Computed properties of Cr3GaC2 (P63/mmc)

The starting structure is a calculated one from the Open Quantum Materials Database.

Our DFT code relaxed the cell in PBEsol, with our DFT code's soft PAW datasets, plane waves to 420 eV, Gaussian smearing of 0.1 eV. That geometry also served for the hybrid HSE06 (our DFT code). A copy was also relaxed with the machine-learned potential PET-OMat-S.

Computing times, on virtual CPUs of a shared AMD EPYC server
Method | k-points | One run
PBEsol (our DFT code) | 13×13×2 | 88 s on 1 CPU
r2SCAN (VASP) | 13×13×2 | not given
HSE06 (our DFT code) | 12×12×2 | 2.6 min on 12 CPUs
HSEsol (our DFT code) | 12×12×2 | 2.1 min on 12 CPUs
PET-OMat-S | n/a | under 1 s on 1 CPU
PBEsol+DMFT (w2dynamics) | 14×14×2 | not given
One run is the wall time to compute the 12-atom cell from scratch, at fixed geometry with those k-points, plus any analysis of its bands, orbitals and charges, which differs between methods. DMFT's k-points and times are for primitive cells, which can have fewer atoms, and one run covers its bands and all the iterations of its loop.

The formation energy's elemental references include diamond-cubic C. HSE06 tends to make a metal's bands too wide and its moments too large, so a GGA is often nearer to measurement. Bulk Cr3GaC2 was computed with parallel spins. At its relaxed geometry under PBEsol, one antiparallel start ends within 15 meV per magnetic atom, so the true order is left open. The k-mesh alone can make changes of about 3% in the density of states, so its trend here is hardly resolved.

The crystal is hexagonal (P63/mmc). Its primitive cell in POSCAR format:
Cr3GaC2
1.0
1.4304 2.4776 0
1.4304 -2.4776 0
0 0 -16.9837
C Cr Ga
4 6 2
Direct
0.3333 0.6667 0.5705
0.6667 0.3333 0.4295
0.6667 0.3333 0.0705
0.3333 0.6667 0.9295
0 0 0
0 0 0.5
0.3333 0.6667 0.1278
0.6667 0.3333 0.8722
0.6667 0.3333 0.6278
0.3333 0.6667 0.3722
0 0 0.25
0 0 0.75

Property | Method and value
Formation energy (eV/atom) | PBEsol gives −0.126, PET-OMat-S gives −0.112
Spin moment per atom (μB) | PBEsol gives 0.24, HSE06 gives 1.09
Volume per atom (Å³) | PBEsol gives 10.03, PET-OMat-S gives 10.35
Bulk modulus (GPa) | PBEsol gives 204, PET-OMat-S gives 180

It has no band gap in PBEsol, and the states at the Fermi level are mainly Cr d. It has none in HSE06 or HSEsol either. r2SCAN-L in the program VASP has no result, as it failed a test of convergence. Dynamical mean-field theory (PBEsol+DMFT in w2dynamics; U = 4.5 eV and J = 0.7 eV on Cr d) describes the paramagnet at 600 K. Such results depend on U and J. The paramagnet is a Fermi liquid. It has a mass enhancement of 1.5 and no large unscreened d moment.

At 0 K, PBEsol finds no imaginary vibration at the zone centre.